Relaxed structures: RhCo

In RhCo, every Co atom was replaced by Al or Cu. Each began in the structure of RhCo, and the atoms and the lattice relaxed within its symmetry.

RhCo (P3m1), spin-polarized, relaxed in PBEsol (VASP):
{"group": "P3m1", "cell": {"a": 2.604, "c": 8.274}, "sites": [["Co", "1a", 0, 0, 0.9882], ["Co", "1c", "2/3", "1/3", 0.7605], ["Rh", "1a", 0, 0, 0.511], ["Rh", "1b", "1/3", "2/3", 0.2402]]}

RhCu (P3m1), relaxed in PBEsol (VASP):
{"group": "P3m1", "cell": {"a": 2.633, "c": 8.432}, "sites": [["Cu", "1a", 0, 0, 0.9934], ["Cu", "1c", "2/3", "1/3", 0.7567], ["Rh", "1a", 0, 0, 0.5035], ["Rh", "1b", "1/3", "2/3", 0.2464]]}

RhAl (P3m1), held on the lattice of RhCo, relaxed in PBEsol (VASP):
{"group": "P3m1", "cell": {"a": 2.603, "c": 8.273}, "sites": [["Al", "1a", 0, 0, 0.007], ["Al", "1c", "2/3", "1/3", 0.7431], ["Rh", "1a", 0, 0, 0.5105], ["Rh", "1b", "1/3", "2/3", 0.2394]]}
